Relaxed structures: CaLa2Ag6

In CaLa2Ag6, a fraction x of the Ag atoms was replaced by Au. Every composition used one cell of 9 atoms with 6 of these sites, and the atoms and the lattice relaxed.

CaLa2Ag5Au (Amm2), relaxed in PBEsol:
{"group": "Amm2", "cell": {"a": 3.552, "b": 14.213, "c": 8.237}, "sites": [["Ag", "2b", 0.5, 0, 0.6747], ["Ag", "4e", 0.5, 0.1665, 0.8336], ["Ag", "4e", 0.5, 0.1679, 0.1624], ["Au", "2b", 0.5, 0, 0.3335], ["Ca", "2a", 0, 0, 0.0118], ["La", "4d", 0, 0.1612, 0.4939]]}

CaLa2Ag5Au (Amm2), relaxed in HSE06:
{"group": "Amm2", "cell": {"a": 3.75, "b": 14.411, "c": 8.31}, "sites": [["Ag", "2b", 0.5, 0, 0.6758], ["Ag", "4e", 0.5, 0.1672, 0.8328], ["Ag", "4e", 0.5, 0.1679, 0.1625], ["Au", "2b", 0.5, 0, 0.3341], ["Ca", "2a", 0, 0, 0.0155], ["La", "4d", 0, 0.1588, 0.492]]}

CaLa2Ag3Au3 (P-62m), relaxed in PBEsol:
{"group": "P-62m", "cell": {"a": 8.151, "c": 3.613}, "sites": [["Ag", "3g", 0, 0.6742, 0.5], ["Au", "3g", 0, 0.3382, 0.5], ["Ca", "1a", 0, 0, 0], ["La", "2c", "1/3", "2/3", 0]]}

CaLa2Ag3Au3 (P-62m), relaxed in HSE06:
{"group": "P-62m", "cell": {"a": 8.256, "c": 3.742}, "sites": [["Ag", "3g", 0, 0.6749, 0.5], ["Au", "3g", 0, 0.3391, 0.5], ["Ca", "1a", 0, 0, 0], ["La", "2c", "1/3", "2/3", 0]]}

CaLa2AgAu5 (Amm2), relaxed in PBEsol (doubtful: the result may have an error that comes from the set-up or the analysis):
{"group": "Amm2", "cell": {"a": 3.563, "b": 14.28, "c": 8.103}, "sites": [["Ag", "2b", 0.5, 0, 0.3276], ["Au", "2b", 0.5, 0, 0.6616], ["Au", "4e", 0.5, 0.1645, 0.8342], ["Au", "4e", 0.5, 0.165, 0.1713], ["Ca", "2a", 0, 0, 0.9894], ["La", "4d", 0, 0.1713, 0.5051]]}

CaLa2AgAu5 (Amm2), relaxed in HSE06 (doubtful: the result may have an error that comes from the set-up or the analysis):
{"group": "Amm2", "cell": {"a": 3.711, "b": 14.508, "c": 8.12}, "sites": [["Ag", "2b", 0.5, 0, 0.3259], ["Au", "2b", 0.5, 0, 0.6626], ["Au", "4e", 0.5, 0.1643, 0.8335], ["Au", "4e", 0.5, 0.1657, 0.1728], ["Ca", "2a", 0, 0, 0.9868], ["La", "4d", 0, 0.1718, 0.5061]]}

CaLa2Au6 (P6/mmm), relaxed in PBEsol:
{"group": "P6/mmm", "cell": {"a": 8.174, "c": 3.55}, "sites": [["Au", "6k", 0, 0.3319, 0.5], ["Ca", "1a", 0, 0, 0], ["La", "2c", "1/3", "2/3", 0]]}

CaLa2Au6 (P6/mmm), relaxed in HSE06:
{"group": "P6/mmm", "cell": {"a": 8.236, "c": 3.699}, "sites": [["Au", "6k", 0, 0.332, 0.5], ["Ca", "1a", 0, 0, 0], ["La", "2c", "1/3", "2/3", 0]]}
